Relaxed structures: TaCoCuAl

Films of TaCoCuAl with (110) faces were cut to different thicknesses. Each has the bulk's composition, and bare surfaces. The in-plane lattice was held at the bulk's, and all atoms relaxed.

TaCoCuAl (P4mm), relaxed in r2SCAN:
{"group": "P4mm", "cell": {"a": 2.816, "c": 6.62}, "sites": [["Al", "1a", 0, 0, 0.0123], ["Co", "1b", 0.5, 0.5, 0.223], ["Cu", "1b", 0.5, 0.5, 0.7784], ["Ta", "1a", 0, 0, 0.4863]]}

The (110) surface of TaCoCuAl (P4mm), 4.0 Å film, relaxed in r2SCAN:
8
Lattice="6.6195 0 0 0 3.9826 0 0 0 14.9897" pbc="T T F"
Al 6.486 1.991 6.256
Ta 3.601 1.991 6.499
Co 5.052 0 6.644
Cu 1.41 0 6.752
Cu 1.41 1.991 8.237
Co 5.052 1.991 8.346
Ta 3.601 0 8.49
Al 6.486 0 8.734

The (110) surface of TaCoCuAl (P4mm), 4.0 Å film, relaxed in PBEsol:
8
Lattice="6.5961 0 0 0 3.9729 0 0 0 14.9897" pbc="T T F"
Al 6.471 1.986 6.263
Ta 3.568 1.986 6.512
Co 5.031 0 6.644
Cu 1.42 0 6.746
Cu 1.42 1.986 8.244
Co 5.031 1.986 8.346
Ta 3.568 0 8.478
Al 6.471 0 8.727

The (110) surface of TaCoCuAl (P4mm), 6.0 Å film, relaxed in r2SCAN:
12
Lattice="6.6195 0 0 0 3.9826 0 0 0 16.9793" pbc="T T F"
Al 6.497 1.991 6.311
Cu 1.449 0 6.6
Co 5.087 0 6.638
Ta 3.612 1.991 6.552
Ta 3.339 0 8.49
Al 6.514 0 8.49
Cu 1.407 1.991 8.49
Co 5.095 1.991 8.49
Co 5.087 0 10.341
Cu 1.449 0 10.379
Ta 3.612 1.991 10.427
Al 6.497 1.991 10.668

The (110) surface of TaCoCuAl (P4mm), 6.0 Å film, relaxed in PBEsol:
12
Lattice="6.5961 0 0 0 3.9729 0 0 0 16.9793" pbc="T T F"
Al 6.477 1.986 6.304
Cu 1.453 0 6.596
Co 5.064 0 6.641
Ta 3.585 1.986 6.571
Ta 3.328 0 8.49
Al 6.495 0 8.49
Cu 1.411 1.986 8.49
Co 5.08 1.986 8.49
Co 5.064 0 10.339
Cu 1.453 0 10.383
Ta 3.585 1.986 10.409
Al 6.477 1.986 10.676

The (110) surface of TaCoCuAl (P4mm), 8.0 Å film, relaxed in r2SCAN:
16
Lattice="6.6195 0 0 0 3.9826 0 0 0 18.969" pbc="T T F"
Al 6.48 1.991 6.313
Ta 3.623 1.991 6.546
Cu 1.454 0 6.59
Co 5.075 0 6.654
Cu 1.438 1.991 8.332
Ta 3.356 0 8.501
Al 6.548 0 8.514
Co 5.124 1.991 8.481
Co 5.124 0 10.488
Ta 3.356 1.991 10.468
Al 6.548 1.991 10.455
Cu 1.438 0 10.637
Co 5.075 1.991 12.315
Ta 3.623 0 12.423
Cu 1.454 1.991 12.379
Al 6.48 0 12.656

The (110) surface of TaCoCuAl (P4mm), 8.0 Å film, relaxed in PBEsol:
16
Lattice="6.5961 0 0 0 3.9729 0 0 0 18.969" pbc="T T F"
Al 6.459 1.986 6.305
Cu 1.463 0 6.593
Ta 3.603 1.986 6.56
Co 5.052 0 6.657
Cu 1.44 1.986 8.322
Ta 3.341 0 8.507
Al 6.525 0 8.516
Co 5.097 1.986 8.48
Co 5.097 0 10.489
Ta 3.341 1.986 10.462
Al 6.525 1.986 10.453
Cu 1.44 0 10.647
Co 5.052 1.986 12.312
Ta 3.603 0 12.409
Cu 1.463 1.986 12.376
Al 6.459 0 12.664

The (110) surface of TaCoCuAl (P4mm), 9.9 Å film, relaxed in r2SCAN:
20
Lattice="6.6195 0 0 0 3.9826 0 0 0 20.9586" pbc="T T F"
Al 6.5 1.991 6.331
Ta 3.627 1.991 6.545
Cu 1.455 0 6.6
Co 5.098 0 6.648
Cu 1.437 1.991 8.398
Ta 3.356 0 8.477
Al 6.53 0 8.511
Co 5.11 1.991 8.482
Cu 1.455 0 10.479
Co 5.117 0 10.479
Ta 3.394 1.991 10.479
Al 6.549 1.991 10.479
Al 6.53 0 12.448
Ta 3.356 0 12.482
Co 5.11 1.991 12.476
Cu 1.437 1.991 12.561
Co 5.098 0 14.31
Cu 1.455 0 14.359
Ta 3.627 1.991 14.413
Al 6.5 1.991 14.628

The (110) surface of TaCoCuAl (P4mm), 9.9 Å film, relaxed in PBEsol:
20
Lattice="6.5961 0 0 0 3.9729 0 0 0 20.9586" pbc="T T F"
Al 6.481 1.986 6.327
Cu 1.464 0 6.606
Ta 3.599 1.986 6.562
Co 5.071 0 6.651
Cu 1.442 1.986 8.402
Ta 3.349 0 8.484
Al 6.505 0 8.512
Co 5.087 1.986 8.479
Cu 1.461 0 10.479
Co 5.088 0 10.479
Ta 3.387 1.986 10.479
Al 6.519 1.986 10.479
Al 6.505 0 12.447
Ta 3.349 0 12.475
Co 5.087 1.986 12.479
Cu 1.442 1.986 12.557
Co 5.071 0 14.308
Cu 1.464 0 14.353
Ta 3.599 1.986 14.396
Al 6.481 1.986 14.631
